Relaxed structures: SiSn

One point defect at a time was put into SiSn: Si vacancy (site 2 of 5); Sn vacancy (site 5 of 5). The perfect cell has 30 atoms. Its lattice was held, and the atoms relaxed.

SiSn (Cm), relaxed in PBEsol (VASP):
{"group": "Cm", "cell": {"a": 7.311, "b": 4.221, "c": 17.565, "beta": 97.98}, "sites": [["Si", "2a", 0.0556, 0, 0.1668], ["Si", "2a", 0.1006, 0, 0.3019], ["Si", "2a", 0.3012, 0, 0.9039], ["Si", "2a", 0.3461, 0.5, 0.5383], ["Si", "2a", 0.446, 0, 0.3379], ["Sn", "2a", 0.1514, 0.5, 0.9544], ["Sn", "2a", 0.2057, 0.5, 0.117], ["Sn", "2a", 0.2521, 0, 0.756], ["Sn", "2a", 0.3954, 0.5, 0.6861], ["Sn", "2a", 0.496, 0, 0.4878]]}

SiSn (Cm), relaxed in revPBE+D3(BJ) (CP2K):
{"group": "Cm", "cell": {"a": 7.39, "b": 4.266, "c": 17.564, "beta": 98.06}, "sites": [["Si", "2a", 0.0543, 0, 0.163], ["Si", "2a", 0.0993, 0, 0.2981], ["Si", "2a", 0.3009, 0, 0.903], ["Si", "2a", 0.3471, 0.5, 0.5411], ["Si", "2a", 0.4475, 0, 0.3423], ["Sn", "2a", 0.1506, 0.5, 0.9518], ["Sn", "2a", 0.2047, 0.5, 0.1141], ["Sn", "2a", 0.2517, 0, 0.755], ["Sn", "2a", 0.3964, 0.5, 0.6891], ["Sn", "2a", 0.4976, 0, 0.4925]]}

A neutral Si vacancy (site 2 of 5) in SiSn (Cm), 30-atom cell, relaxed in PBEsol (VASP):
29
Lattice="-6.3316 -3.6556 0 6.3316 -3.6556 0 2.1105 1.2185 17.3952" pbc="T T T"
Sn 0.005 -4.871 0.72
Sn -2.11 -1.224 0.686
Sn 2.106 -1.215 0.686
Si -4.208 -2.443 1.638
Si 0.001 -2.423 1.638
Si 4.209 -2.444 1.622
Sn 4.233 -2.43 4.241
Sn 2.105 -6.085 4.256
Sn 0.004 -2.446 4.256
Sn -2.083 -3.672 5.651
Sn 2.095 -3.665 5.652
Sn 6.331 -3.624 5.651
Si -1.788 -3.844 8.253
Si 1.792 -3.839 8.251
Si 6.329 -3.282 8.253
Sn -2.108 -1.22 8.72
Sn 2.111 -1.216 8.72
Sn -0.004 -4.876 10.645
Si -2.112 -1.22 11.339
Si 2.108 -1.219 11.339
Si -4.112 -2.5 11.904
Si 4.106 -2.503 11.905
Si 0 -2.311 11.904
Si 2.084 -6.077 14.276
Si 0.001 -2.468 14.276
Si 4.239 -2.426 14.278
Sn -2.128 -3.648 15.193
Sn 2.124 -3.648 15.211
Sn -0.002 -0.019 15.193

A neutral Si vacancy (site 2 of 5) in SiSn (Cm), 30-atom cell, relaxed in revPBE+D3(BJ) (CP2K):
29
Lattice="-6.3996 -3.6948 0 6.3996 -3.6948 0 2.1332 1.2316 17.3901" pbc="T T T"
Sn 0 -4.926 0.748
Sn -2.133 -1.233 0.714
Sn 2.132 -1.231 0.714
Si -4.254 -2.47 1.635
Si 4.254 -2.471 1.63
Si 0 -2.449 1.635
Sn -4.262 -2.465 4.249
Sn 0.001 -2.459 4.249
Sn 4.261 -2.466 4.246
Sn -2.1 -3.715 5.571
Sn 2.102 -3.713 5.574
Sn 6.399 -3.655 5.571
Si -1.878 -3.841 8.177
Si 1.878 -3.842 8.178
Si 6.4 -3.4 8.177
Sn -2.132 -1.231 8.71
Sn 2.135 -1.231 8.71
Sn 0 -4.926 10.54
Si -2.133 -1.232 11.333
Si 2.133 -1.231 11.333
Si -4.098 -2.558 11.963
Si 4.096 -2.562 11.966
Si 0.002 -2.27 11.963
Si 2.112 -6.143 14.331
Si 0.002 -2.489 14.331
Si 4.283 -2.454 14.333
Sn -2.146 -3.688 15.229
Sn 2.145 -3.688 15.248
Sn 0 -0.015 15.229

A neutral Sn vacancy (site 5 of 5) in SiSn (Cm), 30-atom cell, relaxed in PBEsol (VASP):
29
Lattice="-6.3316 -3.6556 0 6.3316 -3.6556 0 2.1105 1.2185 17.3952" pbc="T T T"
Si 0.035 -4.854 0.929
Sn -2.134 -1.273 1.041
Sn 2.052 -1.212 1.041
Si 1.924 -6.006 1.763
Si -0.018 -2.642 1.763
Sn 4.395 -2.336 2.285
Sn 1.882 -6.024 4.389
Sn -0.055 -2.67 4.389
Sn -2.373 -4.198 5.324
Sn 5.731 -3.612 5.324
Sn 2.571 -3.39 5.507
Si -2.229 -3.73 7.975
Si 6.208 -3.721 7.975
Si 2.026 -3.704 8.077
Sn -0.125 -4.946 8.914
Sn -2.199 -1.286 8.96
Sn 2.008 -1.261 8.96
Si -0.067 -4.913 11.578
Si -2.171 -1.277 11.608
Si 2.029 -1.241 11.608
Si 2.043 -6.12 12.301
Si -0.058 -2.482 12.301
Si 4.149 -2.479 12.275
Si 2.059 -6.105 14.68
Si -0.036 -2.475 14.68
Si 4.157 -2.474 14.661
Sn -2.157 -3.688 15.563
Sn 6.28 -3.679 15.563
Sn 2.062 -3.683 15.659

A neutral Sn vacancy (site 5 of 5) in SiSn (Cm), 30-atom cell, relaxed in revPBE+D3(BJ) (CP2K):
29
Lattice="-6.3996 -3.6948 0 6.3996 -3.6948 0 2.1332 1.2316 17.3901" pbc="T T T"
Si 0.073 -4.884 0.936
Sn -2.175 -1.357 1.044
Sn 2.003 -1.205 1.044
Si 1.928 -6.073 1.79
Si -0.029 -2.683 1.79
Sn 4.404 -2.384 2.13
Sn 1.886 -6.075 4.421
Sn -0.052 -2.719 4.421
Sn -2.42 -4.196 5.325
Sn 5.822 -3.693 5.325
Sn 2.621 -3.413 5.469
Si -2.251 -3.761 7.965
Si 2.059 -3.738 8.04
Si -0.116 -0.069 7.965
Sn -0.114 -4.992 8.844
Sn -2.223 -1.29 8.917
Sn 2.038 -1.28 8.917
Si -0.065 -4.964 11.514
Si -2.193 -1.291 11.562
Si 2.052 -1.254 11.562
Si 4.205 -2.499 12.326
Si 2.065 -6.175 12.356
Si -0.049 -2.513 12.356
Si 2.083 -6.167 14.732
Si -0.033 -2.503 14.732
Si 4.212 -2.495 14.707
Sn -2.179 -3.725 15.579
Sn 6.351 -3.719 15.579
Sn 2.095 -3.717 15.671
